Relaxed structures: Fe2Co6NiSi3

The amount of Ge in Fe2Co6NiSi3 was varied, by putting it in place of one Si atom (14-fold site) in cells of 36 and 24 atoms. In each cell the atoms and the lattice relaxed.

Ge substituting for Si (14-fold site) in Fe2Co6NiSi3 (P-3m1), 11.1% Ge, spin-polarized, relaxed in PBEsol (VASP):
{"group": "P31m", "cell": {"a": 6.775, "c": 9.624}, "sites": [["Co", "1a", 0, 0, 0.0995], ["Co", "1a", 0, 0, 0.5836], ["Co", "2b", "1/3", "2/3", 0.088], ["Co", "2b", "1/3", "2/3", 0.5829], ["Co", "3c", 0, 0.3329, 0.2528], ["Co", "3c", 0, 0.3362, 0.7465], ["Co", "3c", 0, 0.6574, 0.9103], ["Co", "3c", 0, 0.6659, 0.4154], ["Fe", "1a", 0, 0, 0.3368], ["Fe", "2b", "1/3", "2/3", 0.3317], ["Fe", "3c", 0, 0.6664, 0.666], ["Ge", "1a", 0, 0, 0.8453], ["Ni", "3c", 0, 0.3278, 0.001], ["Si", "2b", "1/3", "2/3", 0.8391], ["Si", "3c", 0, 0.3331, 0.4996], ["Si", "3c", 0, 0.6651, 0.1589]]}

Ge substituting for Si (14-fold site) in Fe2Co6NiSi3 (P-3m1), 16.7% Ge, spin-polarized, relaxed in PBEsol (VASP):
24
Lattice="3.9172 0 0 -1.9586 3.3924 0 0 0 19.2519" pbc="T T T"
Co 1.959 1.131 0.836
Ge 0 2.262 1.531
Co 0 0 2.472
Fe 1.959 1.131 3.238
Co 0 2.262 4.056
Si 0 0 4.842
Co 1.959 1.131 5.651
Fe 0 2.262 6.447
Co 0 0 7.216
Si 1.959 1.131 8.108
Co 0 2.262 8.777
Ni 0 0 9.634
Co 1.959 1.131 10.493
Si 0 2.262 11.159
Co 0 0 12.051
Fe 1.959 1.131 12.824
Co 0 2.262 13.611
Si 0 0 14.423
Co 1.959 1.131 15.231
Fe 0 2.262 16.017
Co 0 0 16.793
Si 1.959 1.131 17.697
Co 0 2.262 18.327
Ni 0 0 19.216
